Relaxed structures from a DFT study of Rh on Zr's site in ZrO2 (P42/nmc)

They can include metastable forms and reference structures, such as a clean host or a free molecule. Learned potentials proposed many of the starting structures, and made any amorphous part.

A periodic cell (O40RhZr19, charge -1), relaxed in r2SCAN:
60
Lattice="3.6008 7.2017 -5.2272 3.6008 7.2017 5.2272 7.2017 -3.6008 -5.2272" pbc="T T T"
O 9.929 2.768 -8.103
O 8.115 4.509 -7.552
Zr 10.043 4.508 -6.593
Zr 6.347 4.508 -6.488
O 6.25 2.676 -5.504
O 9.955 2.743 -5.503
O 9.963 6.259 -5.487
O 6.307 6.355 -5.538
O 13.509 9.907 -5.492
O 4.544 4.546 -4.979
O 8.154 0.922 -4.944
O 8.05 4.494 -4.944
O 8.151 8.083 -4.919
O 11.637 8.136 -4.918
Zr 8.158 -0.866 -3.9
Zr 8.106 2.708 -3.898
Zr 4.479 2.773 -3.943
Zr 4.522 6.337 -3.92
Zr 8.053 6.281 -3.9
Zr 11.675 6.343 -3.912
Zr 8.087 9.884 -3.92
Zr 11.705 9.912 -3.896
O 6.283 5.979 -3.011
O 6.325 10.24 -3.01
O 6.352 -0.973 -2.876
O 2.68 2.644 -2.924
O 6.28 2.737 -2.916
O 9.93 2.682 -2.914
O 9.857 6.391 -2.877
O 9.881 9.851 -2.875
O 4.412 4.432 -2.36
O 8.199 11.79 -2.36
O 4.55 0.883 -2.32
O 8.059 0.978 -2.316
O 8.153 4.445 -2.319
O 4.697 8.103 -2.277
O 7.912 8.117 -2.274
O 11.697 8.112 -2.324
Zr 2.705 0.908 -1.393
Zr 6.264 4.477 -1.386
Zr 9.769 8.113 -1.365
Zr 6.35 11.745 -1.387
Zr 2.664 4.512 -1.26
Zr 6.312 0.903 -1.246
Zr 9.9 4.515 -1.248
Rh 6.302 8.11 -0.904
O 2.696 2.663 -0.311
O 6.295 2.713 -0.265
O 6.309 6.166 -0.327
O 9.844 6.361 -0.259
O 6.29 10.055 -0.325
O 4.457 4.472 0.249
O 0.849 0.935 0.309
O 8.165 4.485 0.306
O 4.629 8.107 0.312
O 7.971 8.113 0.315
Zr 4.531 6.244 1.282
Zr 8.136 6.275 1.315
O 6.329 6.375 2.301
O 4.46 8.137 2.908

A periodic cell (O40RhZr19, charge +1, atomic moments summing to 1.9 μB), relaxed in r2SCAN:
60
Lattice="3.6008 7.2017 -5.2272 3.6008 7.2017 5.2272 7.2017 -3.6008 -5.2272" pbc="T T T"
O 9.945 2.805 -8.075
O 8.097 4.489 -7.569
Zr 6.325 4.486 -6.513
Zr 9.977 4.477 -6.529
O 6.292 6.305 -5.556
O 6.227 2.705 -5.453
O 9.978 2.697 -5.453
O 13.455 9.954 -5.464
O 9.963 6.253 -5.412
O 8.076 0.929 -4.985
O 4.408 4.514 -4.996
O 8.127 4.472 -4.985
O 8.106 8.075 -4.883
O 11.774 8.077 -4.942
Zr 8.164 -0.845 -3.916
Zr 8.103 2.7 -3.889
Zr 4.502 2.762 -3.902
Zr 8.042 6.245 -3.916
Zr 4.512 6.296 -3.936
Zr 8.092 9.907 -3.936
Zr 11.704 9.902 -3.916
Zr 11.613 6.337 -3.838
O 2.675 2.6 -2.961
O 6.276 5.917 -3.032
O 6.329 10.287 -3.032
O 9.915 2.623 -2.872
O 6.291 2.778 -2.873
O 6.394 -1.05 -2.809
O 9.813 6.453 -2.809
O 9.861 9.797 -2.847
O 4.411 4.41 -2.36
O 8.195 11.795 -2.362
O 4.584 0.861 -2.3
O 8.028 0.959 -2.341
O 8.18 4.446 -2.344
O 11.711 8.115 -2.342
O 4.775 8.091 -2.184
O 7.831 8.115 -2.18
Zr 2.704 0.901 -1.377
Zr 6.291 4.424 -1.395
Zr 6.316 11.781 -1.395
Zr 2.68 4.516 -1.286
Zr 9.832 8.127 -1.302
Zr 6.326 0.856 -1.211
Zr 9.881 4.547 -1.211
Rh 6.302 8.103 -0.921
O 6.267 6.295 -0.444
O 6.334 9.909 -0.444
O 2.712 2.697 -0.328
O 6.351 2.65 -0.236
O 9.844 6.351 -0.184
O 4.591 4.487 0.231
O 0.895 0.927 0.343
O 8.029 4.527 0.284
O 4.637 8.111 0.334
O 7.962 8.092 0.337
Zr 4.503 6.239 1.324
Zr 8.194 6.266 1.39
O 6.33 6.403 2.267
O 4.422 8.144 2.928

A periodic cell (O40RhZr19, charge +3, atomic moments summing to 1.9 μB), relaxed in r2SCAN:
60
Lattice="3.6008 7.2017 -5.2272 3.6008 7.2017 5.2272 7.2017 -3.6008 -5.2272" pbc="T T T"
O 9.987 2.927 -8.071
O 9.964 6.048 -8.069
O 7.966 4.464 -7.652
Zr 6.157 4.489 -6.645
Zr 9.608 4.514 -6.49
O 6.199 6.242 -5.581
O 6.344 2.807 -5.489
O 13.494 9.884 -5.477
O 9.91 2.692 -5.42
O 9.855 6.331 -5.418
O 4.381 4.419 -5.082
O 8.057 0.969 -5.025
O 8.121 4.541 -4.991
O 11.832 8.038 -5
O 7.999 8.107 -4.988
Zr 8.03 -0.816 -4.054
Zr 4.45 6.207 -4.086
Zr 4.549 2.636 -3.973
Zr 8.09 9.871 -3.962
Zr 8.043 2.733 -3.949
Zr 8.148 6.347 -3.917
Zr 11.723 9.915 -3.908
Zr 11.709 6.394 -3.796
O 6.198 6.735 -3.016
O 2.763 2.695 -2.892
O 6.181 9.605 -2.904
O 9.876 9.849 -2.894
O 6.309 2.724 -2.801
O 9.789 2.708 -2.797
O 9.924 6.428 -2.835
O 4.586 4.636 -2.451
O 7.945 11.617 -2.479
O 8.068 0.791 -2.419
O 8.044 4.675 -2.409
O 11.818 8.178 -2.402
O 4.494 0.763 -2.333
O 8.159 8.138 -2.331
Rh 6.397 8.078 -1.594
Zr 2.815 4.571 -1.357
Zr 6.287 0.844 -1.33
Zr 2.672 0.919 -1.282
Zr 6.327 4.414 -1.274
Zr 9.859 4.495 -1.308
Zr 9.967 8.143 -1.257
Zr 6.212 11.614 -1.277
O 4.552 8.095 -1.078
O 6.595 6.533 -0.482
O 6.508 9.638 -0.379
O 2.713 2.796 -0.277
O 9.992 6.254 -0.283
O 6.333 2.616 -0.234
O 4.643 4.537 0.18
O 8.054 4.49 0.205
O 0.935 0.9 0.32
O 4.477 8.105 0.385
O 8.554 8.082 0.403
Zr 8.11 6.306 1.284
Zr 4.345 6.206 1.391
O 6.223 6.236 2.201
O 4.461 8.105 2.85

A periodic cell (O40RhZr19, charge -3), relaxed in r2SCAN:
60
Lattice="3.6008 7.2017 -5.2272 3.6008 7.2017 5.2272 7.2017 -3.6008 -5.2272" pbc="T T T"
O 9.887 2.584 -8.149
O 8.18 4.567 -7.573
Zr 10.01 4.527 -6.633
Zr 6.396 4.502 -6.471
O 6.502 2.649 -5.596
O 9.694 2.769 -5.599
O 9.809 6.315 -5.577
O 6.313 6.372 -5.47
O 13.543 9.825 -5.518
O 8.11 8.161 -5.082
O 4.657 4.469 -4.964
O 8.228 0.855 -4.879
O 7.966 4.558 -4.877
O 11.472 8.124 -4.899
Zr 8.145 -1.001 -3.959
Zr 8.07 6.415 -3.963
Zr 4.395 2.724 -3.874
Zr 8.104 2.709 -3.945
Zr 4.539 6.316 -3.91
Zr 11.699 6.294 -3.907
Zr 8.077 9.906 -3.914
Zr 11.704 9.909 -3.934
O 6.355 -0.744 -2.926
O 6.239 2.703 -2.944
O 9.969 2.718 -2.947
O 6.32 6.089 -2.932
O 9.859 6.156 -2.925
O 9.924 10.047 -2.92
O 6.295 10.132 -2.932
O 2.648 2.777 -2.76
O 4.42 8.077 -2.578
O 8.201 8.142 -2.582
O 4.467 0.929 -2.416
O 8.111 1.104 -2.257
O 8.102 4.318 -2.262
O 4.448 4.467 -2.336
O 11.632 8.061 -2.343
O 8.165 11.765 -2.335
Zr 6.263 4.528 -1.4
Zr 9.803 8.091 -1.396
Zr 6.356 11.695 -1.4
Zr 2.705 0.907 -1.34
Zr 6.302 0.952 -1.326
Zr 9.908 4.461 -1.327
Zr 2.617 4.519 -1.244
O 6.257 2.793 -0.293
O 9.979 6.3 -0.346
O 2.693 2.648 -0.241
O 6.377 6.12 -0.096
Rh 6.301 8.112 -0.081
O 6.226 10.105 -0.095
O 0.891 0.86 0.146
O 4.283 8.074 0.202
O 8.317 8.145 0.202
O 8.314 4.49 0.319
O 4.344 4.552 0.265
Zr 8.118 6.319 1.317
Zr 4.618 6.294 1.357
O 6.364 6.243 2.465
O 4.543 8.09 2.811

A periodic cell (O40RhZr19, charge -2, atomic moments summing to 1 μB), relaxed in r2SCAN:
60
Lattice="3.6008 7.2017 -5.2272 3.6008 7.2017 5.2272 7.2017 -3.6008 -5.2272" pbc="T T T"
O 9.898 2.654 -8.114
O 8.157 4.543 -7.562
Zr 10.017 4.518 -6.585
Zr 6.369 4.518 -6.486
O 6.37 2.682 -5.536
O 9.828 2.735 -5.537
O 9.91 6.309 -5.53
O 6.312 6.364 -5.504
O 13.538 9.872 -5.502
O 8.125 8.112 -5.003
O 8.168 0.881 -4.919
O 4.613 4.515 -4.947
O 8.035 4.536 -4.922
O 11.568 8.143 -4.917
Zr 8.156 -0.932 -3.904
Zr 8.107 2.709 -3.938
Zr 4.459 2.759 -3.905
Zr 4.517 6.345 -3.905
Zr 11.675 6.34 -3.924
Zr 8.06 6.352 -3.907
Zr 8.094 9.872 -3.909
Zr 11.707 9.911 -3.906
O 6.295 6.051 -2.963
O 6.319 10.169 -2.96
O 6.335 -0.84 -2.897
O 2.66 2.701 -2.875
O 6.274 2.724 -2.928
O 9.937 2.694 -2.928
O 9.878 6.252 -2.897
O 9.912 9.971 -2.886
O 4.501 0.935 -2.364
O 4.517 8.093 -2.432
O 8.102 8.125 -2.447
O 8.083 1.016 -2.299
O 4.435 4.435 -2.325
O 8.131 4.402 -2.304
O 11.653 8.077 -2.332
O 8.178 11.792 -2.326
Zr 2.708 0.909 -1.355
Zr 6.275 4.489 -1.391
Zr 9.793 8.102 -1.358
Zr 6.342 11.733 -1.389
Zr 6.295 0.934 -1.301
Zr 2.642 4.5 -1.258
Zr 9.917 4.485 -1.3
Rh 6.296 8.11 -0.656
O 2.689 2.654 -0.276
O 6.264 2.748 -0.275
O 9.889 6.313 -0.302
O 6.337 6.135 -0.222
O 6.259 10.087 -0.221
O 0.873 0.907 0.234
O 4.384 4.504 0.283
O 8.226 4.477 0.304
O 4.396 8.092 0.293
O 8.193 8.128 0.285
Zr 4.554 6.259 1.323
Zr 8.14 6.279 1.301
O 6.352 6.32 2.351
O 4.512 8.084 2.87

A periodic cell (O40RhZr19, atomic moments summing to 1 μB), relaxed in r2SCAN:
60
Lattice="3.6008 7.2017 -5.2272 3.6008 7.2017 5.2272 7.2017 -3.6008 -5.2272" pbc="T T T"
O 9.937 2.797 -8.092
O 8.102 4.502 -7.555
Zr 10.014 4.499 -6.57
Zr 6.339 4.502 -6.491
O 6.24 2.691 -5.476
O 9.966 2.729 -5.475
O 6.296 6.337 -5.533
O 9.964 6.262 -5.461
O 13.483 9.929 -5.482
O 8.121 0.929 -4.955
O 4.471 4.535 -4.976
O 8.081 4.491 -4.954
O 8.137 8.083 -4.914
O 11.712 8.114 -4.931
Zr 8.156 -0.854 -3.905
Zr 8.104 2.71 -3.887
Zr 4.49 2.769 -3.919
Zr 4.52 6.323 -3.924
Zr 8.052 6.272 -3.903
Zr 11.662 6.341 -3.891
Zr 8.087 9.898 -3.924
Zr 11.706 9.911 -3.905
O 6.283 5.975 -2.997
O 6.324 10.246 -2.997
O 6.36 -1.008 -2.857
O 2.68 2.628 -2.922
O 9.921 2.639 -2.886
O 6.288 2.781 -2.887
O 9.85 6.427 -2.859
O 9.872 9.821 -2.865
O 4.565 0.885 -2.332
O 8.043 0.962 -2.323
O 4.414 4.437 -2.346
O 8.168 4.461 -2.325
O 4.732 8.11 -2.253
O 11.709 8.119 -2.329
O 8.194 11.785 -2.347
O 7.877 8.114 -2.249
Zr 2.706 0.91 -1.382
Zr 6.279 4.474 -1.377
Zr 6.332 11.748 -1.376
Zr 2.669 4.519 -1.264
Zr 9.801 8.123 -1.34
Zr 6.313 0.889 -1.23
Zr 9.898 4.53 -1.23
Rh 6.305 8.111 -0.967
O 2.71 2.684 -0.306
O 6.325 2.691 -0.253
O 6.298 6.264 -0.326
O 6.31 9.956 -0.324
O 9.845 6.359 -0.234
O 0.866 0.936 0.313
O 4.532 4.485 0.252
O 8.092 4.506 0.295
O 4.637 8.11 0.283
O 7.965 8.111 0.287
Zr 4.519 6.251 1.309
Zr 8.15 6.278 1.337
O 6.328 6.39 2.305
O 4.445 8.136 2.896

A periodic cell (O40RhZr19, charge +2, atomic moments summing to 1 μB), relaxed in r2SCAN:
60
Lattice="3.6008 7.2017 -5.2272 3.6008 7.2017 5.2272 7.2017 -3.6008 -5.2272" pbc="T T T"
O 9.993 2.937 -8.088
O 7.967 4.461 -7.656
Zr 6.17 4.495 -6.634
Zr 9.614 4.53 -6.5
O 6.216 6.248 -5.565
O 6.361 2.792 -5.519
O 9.856 6.35 -5.456
O 13.519 9.867 -5.491
O 9.897 2.699 -5.445
O 4.413 4.415 -5.075
O 8.058 0.963 -5.024
O 8.12 4.55 -4.997
O 8.004 8.117 -4.977
O 11.817 8.061 -5.001
Zr 4.473 6.192 -4.065
Zr 8.031 -0.811 -4.037
Zr 4.52 2.632 -3.973
Zr 8.088 9.889 -3.955
Zr 8.044 2.738 -3.943
Zr 8.139 6.349 -3.914
Zr 11.728 9.924 -3.93
Zr 11.726 6.398 -3.826
O 6.362 -1.157 -2.866
O 2.746 2.683 -2.868
O 9.925 6.435 -2.87
O 6.227 6.544 -2.944
O 6.187 9.703 -2.869
O 9.879 9.843 -2.919
O 6.295 2.729 -2.847
O 9.816 2.7 -2.83
O 7.97 11.627 -2.465
O 8.055 0.826 -2.413
O 4.54 4.592 -2.441
O 8.082 4.613 -2.416
O 11.815 8.182 -2.407
O 4.489 0.776 -2.334
O 8.138 8.134 -2.329
Rh 6.376 8.08 -1.601
Zr 2.672 0.921 -1.273
Zr 6.28 0.899 -1.325
Zr 6.323 4.535 -1.305
Zr 9.861 4.46 -1.303
Zr 2.791 4.562 -1.342
Zr 9.959 8.131 -1.275
Zr 6.218 11.552 -1.288
O 4.561 8.074 -1.094
O 6.584 6.476 -0.421
O 6.327 2.67 -0.268
O 2.711 2.788 -0.267
O 10.017 6.246 -0.312
O 6.451 9.678 -0.321
O 4.615 4.539 0.188
O 8.092 4.49 0.203
O 0.973 0.894 0.372
O 4.436 8.108 0.401
O 8.544 8.08 0.392
Zr 8.074 6.308 1.263
Zr 4.37 6.21 1.376
O 6.225 6.24 2.242
O 4.466 8.108 2.875

A periodic cell (O40RhZr19, charge +2, atomic moments summing to 2.8 μB), relaxed in r2SCAN:
60
Lattice="3.6008 7.2017 -5.2272 3.6008 7.2017 5.2272 7.2017 -3.6008 -5.2272" pbc="T T T"
O 9.952 2.845 -8.089
O 10.002 6.118 -8.017
O 8.054 4.475 -7.596
Zr 9.858 4.464 -6.554
Zr 6.268 4.49 -6.516
O 6.152 2.681 -5.469
O 10.05 2.718 -5.469
O 6.306 6.305 -5.547
O 13.439 9.957 -5.479
O 9.983 6.207 -5.388
O 8.079 0.96 -5.035
O 8.125 4.438 -5.035
O 4.43 4.545 -5.039
O 11.775 8.063 -4.967
O 8.128 8.065 -4.847
Zr 11.704 9.903 -3.961
Zr 8.158 -0.816 -3.932
Zr 8.104 2.699 -3.868
Zr 4.484 2.787 -3.926
Zr 8.049 6.214 -3.935
Zr 4.516 6.282 -3.949
Zr 8.089 9.922 -3.949
Zr 11.62 6.35 -3.805
O 6.289 5.94 -3.029
O 6.317 10.264 -3.028
O 2.689 2.623 -2.924
O 9.92 2.608 -2.889
O 6.287 2.792 -2.889
O 9.857 9.759 -2.861
O 9.806 6.487 -2.791
O 8.013 0.954 -2.375
O 4.424 4.443 -2.412
O 8.195 4.451 -2.379
O 11.755 8.132 -2.37
O 8.183 11.762 -2.412
O 4.594 0.825 -2.271
O 4.848 8.125 -2.122
O 7.757 8.086 -2.116
Zr 2.703 0.901 -1.375
Zr 6.308 4.426 -1.418
Zr 6.3 11.779 -1.416
Zr 2.738 4.509 -1.288
Zr 9.954 8.14 -1.328
Zr 6.337 0.83 -1.188
Zr 9.87 4.574 -1.189
Rh 6.301 8.102 -0.887
O 6.173 6.271 -0.429
O 6.422 9.933 -0.424
O 6.368 2.648 -0.251
O 2.701 2.697 -0.317
O 9.822 6.397 -0.16
O 4.57 4.457 0.188
O 8.027 4.543 0.259
O 0.875 0.937 0.378
O 4.796 8.138 0.435
O 7.796 8.064 0.441
Zr 4.521 6.214 1.299
Zr 8.19 6.253 1.425
O 6.315 6.379 2.301
O 4.411 8.18 2.957

A periodic cell (O40RhZr19, charge +5, atomic moments summing to 1.8 μB), relaxed in r2SCAN:
60
Lattice="3.6008 7.2017 -5.2272 3.6008 7.2017 5.2272 7.2017 -3.6008 -5.2272" pbc="T T T"
O 9.858 2.75 -8.047
O 8.005 4.487 -7.66
Zr 6.21 4.463 -6.622
Zr 9.731 4.517 -6.589
O 5.944 6.219 -5.692
O 10.123 2.84 -5.388
O 13.444 10.027 -5.433
O 6.309 2.856 -5.343
O 10.057 6.223 -5.301
O 8.134 4.552 -5.087
O 8.113 1.029 -4.983
O 8.027 8.012 -4.988
O 11.889 8.067 -4.972
Zr 4.366 6.237 -4.073
Zr 8.104 -0.803 -3.975
Zr 8.088 9.854 -3.963
Zr 8.107 2.807 -3.925
Zr 8.318 6.268 -3.927
Zr 11.647 9.95 -3.889
Zr 4.624 2.686 -3.791
Zr 11.676 6.535 -3.625
O 6.33 6.491 -3.268
O 9.85 2.701 -2.759
O 2.773 2.768 -2.827
O 6.267 9.592 -2.833
O 9.838 9.832 -2.783
O 6.326 -1 -2.748
O 6.395 2.689 -2.716
O 9.901 6.485 -2.65
O 8 11.687 -2.498
O 8.116 0.775 -2.382
O 4.631 4.638 -2.448
O 8.102 4.625 -2.432
O 4.54 0.87 -2.304
O 4.481 7.847 -2.345
O 8.072 8.052 -2.349
O 11.759 8.187 -2.296
Rh 6.274 7.754 -1.875
Zr 6.353 0.778 -1.276
Zr 2.66 0.914 -1.295
Zr 6.366 4.302 -1.258
Zr 2.839 4.597 -1.319
Zr 6.234 11.894 -1.318
Zr 9.908 4.63 -1.248
Zr 9.912 8.221 -1.136
O 6.305 6.435 -0.645
O 5.944 8.993 -0.344
O 2.724 2.79 -0.214
O 6.338 2.556 -0.144
O 9.937 6.358 -0.115
O 4.66 4.5 0.184
O 7.963 4.589 0.218
O 7.709 11.494 0.177
O 0.895 0.963 0.256
O 8.279 8.18 0.335
O 5.024 8.376 0.425
Zr 8.178 6.389 1.348
Zr 4.432 6.199 1.397
O 6.284 6.37 2.176
O 4.434 8.176 2.827

A periodic cell (O40RhZr19, charge +5, atomic moments summing to 3.6 μB), relaxed in r2SCAN:
60
Lattice="3.6008 7.2017 -5.2272 3.6008 7.2017 5.2272 7.2017 -3.6008 -5.2272" pbc="T T T"
O 9.869 2.75 -8.058
O 7.983 4.477 -7.676
Zr 6.203 4.447 -6.626
Zr 9.708 4.498 -6.601
O 5.935 6.213 -5.711
O 10.096 2.836 -5.379
O 13.451 10.001 -5.444
O 6.314 2.838 -5.344
O 10.066 6.194 -5.295
O 8.105 4.553 -5.096
O 8.127 1.01 -4.968
O 8.072 8 -4.963
O 11.878 8.065 -4.97
Zr 4.353 6.183 -4.098
Zr 8.071 -0.818 -3.955
Zr 8.108 9.862 -3.981
Zr 8.096 2.797 -3.927
Zr 8.319 6.241 -3.93
Zr 11.648 9.947 -3.896
Zr 4.624 2.674 -3.777
Zr 11.673 6.542 -3.615
O 6.31 6.565 -3.316
O 6.285 9.607 -2.867
O 6.283 -0.985 -2.753
O 9.839 2.695 -2.759
O 2.773 2.793 -2.82
O 9.835 9.829 -2.785
O 6.396 2.681 -2.71
O 9.901 6.456 -2.655
O 4.641 4.645 -2.465
O 7.996 11.688 -2.514
O 8.107 0.747 -2.369
O 8.094 4.626 -2.446
O 4.517 0.885 -2.288
O 8.102 8.056 -2.262
O 11.754 8.191 -2.292
O 4.46 7.96 -2.178
Rh 6.284 7.823 -1.944
Zr 6.333 0.778 -1.266
Zr 2.649 0.913 -1.291
Zr 6.368 4.343 -1.256
Zr 2.844 4.578 -1.322
Zr 6.227 11.879 -1.33
Zr 9.895 4.617 -1.244
Zr 9.923 8.203 -1.136
O 6.342 6.453 -0.673
O 6.031 9.036 -0.323
O 2.727 2.766 -0.222
O 6.333 2.577 -0.149
O 9.943 6.349 -0.123
O 4.641 4.501 0.169
O 7.99 4.566 0.205
O 7.725 11.485 0.158
O 0.874 0.938 0.304
O 8.298 8.177 0.36
O 5.115 8.428 0.436
Zr 8.143 6.376 1.313
Zr 4.426 6.198 1.383
O 6.272 6.373 2.155
O 4.435 8.169 2.833

A periodic cell (O40RhZr19, charge +4, atomic moments summing to 2.8 μB), relaxed in r2SCAN:
60
Lattice="3.6008 7.2017 -5.2272 3.6008 7.2017 5.2272 7.2017 -3.6008 -5.2272" pbc="T T T"
O 9.986 2.905 -8.053
O 9.976 6.048 -8.04
O 7.973 4.458 -7.657
Zr 6.154 4.483 -6.66
Zr 9.617 4.501 -6.487
O 6.185 6.225 -5.575
O 6.341 2.82 -5.467
O 13.474 9.922 -5.457
O 9.916 2.692 -5.391
O 9.865 6.315 -5.373
O 8.056 0.972 -5.042
O 8.121 4.536 -5.002
O 11.862 8.008 -5.015
O 7.983 8.097 -4.975
Zr 8.032 -0.814 -4.059
Zr 4.431 6.202 -4.106
Zr 8.034 2.733 -3.952
Zr 8.102 9.889 -3.989
Zr 4.559 2.654 -3.932
Zr 8.131 6.331 -3.936
Zr 11.714 9.915 -3.904
Zr 11.658 6.391 -3.768
O 6.158 6.762 -3.011
O 2.749 2.667 -2.917
O 6.177 9.587 -2.935
O 9.875 9.85 -2.878
O 6.313 2.71 -2.772
O 9.772 2.683 -2.759
O 9.89 6.418 -2.794
O 4.593 4.612 -2.481
O 7.937 11.615 -2.501
O 8.061 0.787 -2.436
O 8.024 4.671 -2.425
O 11.81 8.169 -2.41
O 4.499 0.746 -2.307
O 8.162 8.15 -2.341
Rh 6.432 8.101 -1.633
Zr 2.823 4.587 -1.368
Zr 6.296 0.807 -1.321
Zr 2.664 0.917 -1.284
Zr 6.326 4.362 -1.274
Zr 9.838 4.534 -1.309
Zr 6.197 11.716 -1.304
Zr 9.979 8.158 -1.236
O 4.556 8.099 -1.088
O 6.669 6.615 -0.501
O 6.577 9.564 -0.444
O 2.735 2.812 -0.293
O 9.981 6.259 -0.252
O 6.334 2.585 -0.212
O 7.931 11.6 0.124
O 8.019 4.509 0.196
O 4.681 4.572 0.158
O 0.944 0.906 0.305
O 4.537 8.106 0.361
O 8.58 8.092 0.436
Zr 8.131 6.309 1.328
Zr 4.331 6.221 1.413
O 6.222 6.243 2.197
O 4.436 8.097 2.833

A periodic cell (O40RhZr19, charge +7), relaxed in r2SCAN:
60
Lattice="3.6008 7.2017 -5.2272 3.6008 7.2017 5.2272 7.2017 -3.6008 -5.2272" pbc="T T T"
O 9.855 2.76 -7.998
O 7.963 4.496 -7.687
Zr 6.191 4.434 -6.596
Zr 9.697 4.514 -6.602
O 5.891 6.233 -5.731
O 13.411 10.036 -5.389
O 6.286 2.842 -5.294
O 10.107 2.871 -5.332
O 10.088 6.181 -5.259
O 8.087 4.567 -5.131
O 8.119 1.055 -5.001
O 7.99 7.997 -4.965
O 11.883 8.044 -4.986
Zr 4.321 6.23 -4.094
Zr 8.075 -0.781 -4.008
Zr 8.13 9.899 -4.01
Zr 8.108 2.841 -3.94
Zr 8.357 6.251 -3.943
Zr 11.636 9.937 -3.876
Zr 4.644 2.712 -3.738
Zr 11.679 6.529 -3.593
O 6.316 6.523 -3.372
O 6.273 9.46 -2.936
O 2.785 2.78 -2.792
O 6.311 -1.013 -2.724
O 6.438 2.65 -2.67
O 9.803 2.731 -2.698
O 9.817 9.83 -2.736
O 9.902 6.494 -2.61
O 4.663 4.653 -2.471
O 8.07 4.664 -2.463
O 7.967 11.669 -2.519
O 8.164 0.673 -2.381
O 4.557 0.876 -2.282
O 4.487 7.82 -2.304
O 8.083 8.005 -2.331
O 11.763 8.2 -2.31
Rh 6.298 7.733 -1.968
Zr 6.403 0.75 -1.28
Zr 2.669 0.934 -1.304
Zr 2.85 4.622 -1.299
Zr 6.231 11.92 -1.283
Zr 6.371 4.274 -1.242
Zr 9.895 4.646 -1.232
Zr 9.946 8.235 -1.141
O 6.383 6.447 -0.716
O 6.118 8.911 -0.399
O 2.72 2.811 -0.191
O 6.318 2.533 -0.1
O 9.901 6.402 -0.075
O 0.85 0.975 0.239
O 4.671 4.538 0.159
O 7.957 4.582 0.203
O 7.713 11.495 0.179
O 8.188 8.201 0.323
O 5.197 8.411 0.382
Zr 8.152 6.363 1.364
Zr 4.382 6.217 1.451
O 6.261 6.428 2.163
O 4.414 8.184 2.785

A periodic cell (O40RhZr19, charge +7, atomic moments summing to 1.8 μB), relaxed in r2SCAN:
60
Lattice="3.6008 7.2017 -5.2272 3.6008 7.2017 5.2272 7.2017 -3.6008 -5.2272" pbc="T T T"
O 9.898 2.788 -8.011
O 7.966 4.468 -7.692
Zr 6.189 4.427 -6.624
Zr 9.683 4.509 -6.597
O 5.914 6.221 -5.719
O 13.419 10.024 -5.4
O 6.297 2.855 -5.307
O 10.095 2.861 -5.341
O 10.075 6.19 -5.269
O 8.09 4.568 -5.137
O 8.103 1.043 -4.991
O 11.87 8.06 -4.981
O 8.007 8.006 -4.945
Zr 4.329 6.163 -4.122
Zr 8.05 -0.798 -3.997
Zr 8.359 6.246 -3.954
Zr 8.149 9.92 -4.029
Zr 8.104 2.837 -3.946
Zr 11.645 9.942 -3.874
Zr 4.642 2.659 -3.761
Zr 11.682 6.551 -3.588
O 6.312 6.491 -3.37
O 6.285 9.464 -2.964
O 2.785 2.785 -2.785
O 6.289 -1.005 -2.725
O 6.437 2.641 -2.681
O 9.806 2.72 -2.71
O 9.813 9.814 -2.744
O 9.895 6.518 -2.617
O 4.665 4.649 -2.489
O 8.084 4.662 -2.473
O 7.96 11.659 -2.533
O 8.155 0.651 -2.376
O 4.537 0.883 -2.269
O 8.046 8.015 -2.288
O 11.785 8.231 -2.308
O 4.505 7.93 -2.232
Rh 6.285 7.752 -1.974
Zr 6.385 0.753 -1.273
Zr 2.665 0.943 -1.285
Zr 6.375 4.283 -1.263
Zr 2.863 4.616 -1.316
Zr 6.219 11.905 -1.294
Zr 9.883 4.628 -1.238
Zr 9.955 8.22 -1.106
O 6.33 6.464 -0.714
O 6.052 9.008 -0.366
O 2.723 2.815 -0.186
O 6.325 2.552 -0.11
O 9.945 6.351 -0.096
O 4.678 4.55 0.143
O 7.958 4.59 0.184
O 7.708 11.476 0.154
O 0.892 0.938 0.299
O 8.295 8.162 0.35
O 5.125 8.45 0.397
Zr 4.392 6.222 1.444
Zr 8.148 6.373 1.353
O 6.259 6.388 2.176
O 4.421 8.188 2.818

A periodic cell (O40RhZr19, charge +6, atomic moments summing to 1 μB), relaxed in r2SCAN:
60
Lattice="3.6008 7.2017 -5.2272 3.6008 7.2017 5.2272 7.2017 -3.6008 -5.2272" pbc="T T T"
O 9.887 2.779 -8.033
O 7.968 4.465 -7.684
Zr 6.186 4.444 -6.628
Zr 9.69 4.503 -6.598
O 5.906 6.216 -5.724
O 10.117 2.855 -5.361
O 13.431 10.005 -5.423
O 6.308 2.856 -5.316
O 10.065 6.191 -5.274
O 8.104 4.557 -5.122
O 8.123 1.039 -4.99
O 11.873 8.053 -4.979
O 8.02 8.005 -4.948
Zr 4.353 6.185 -4.112
Zr 8.101 -0.802 -3.989
Zr 8.327 6.239 -3.951
Zr 8.094 9.895 -4.005
Zr 8.1 2.823 -3.924
Zr 11.643 9.939 -3.886
Zr 4.626 2.674 -3.773
Zr 11.666 6.548 -3.591
O 6.317 6.518 -3.323
O 6.281 9.568 -2.9
O 2.776 2.777 -2.822
O 9.805 9.805 -2.758
O 6.313 -1.022 -2.733
O 6.407 2.661 -2.692
O 9.825 2.702 -2.73
O 9.87 6.52 -2.626
O 4.653 4.639 -2.476
O 8.094 4.633 -2.464
O 7.98 11.686 -2.529
O 8.114 0.727 -2.387
O 4.54 0.864 -2.282
O 11.774 8.216 -2.303
O 4.514 7.898 -2.226
O 8.034 8.051 -2.248
Rh 6.284 7.768 -1.917
Zr 6.364 0.762 -1.266
Zr 2.656 0.916 -1.299
Zr 6.376 4.303 -1.258
Zr 2.863 4.605 -1.328
Zr 6.218 11.876 -1.318
Zr 9.893 4.626 -1.228
Zr 9.961 8.222 -1.102
O 6.358 6.438 -0.678
O 6.035 9.013 -0.362
O 2.72 2.798 -0.23
O 6.333 2.56 -0.126
O 9.949 6.359 -0.103
O 4.659 4.522 0.152
O 7.98 4.577 0.2
O 7.72 11.482 0.155
O 0.875 0.942 0.279
O 8.303 8.173 0.353
O 5.119 8.453 0.406
Zr 8.165 6.379 1.343
Zr 4.413 6.216 1.42
O 6.274 6.391 2.161
O 4.408 8.185 2.806
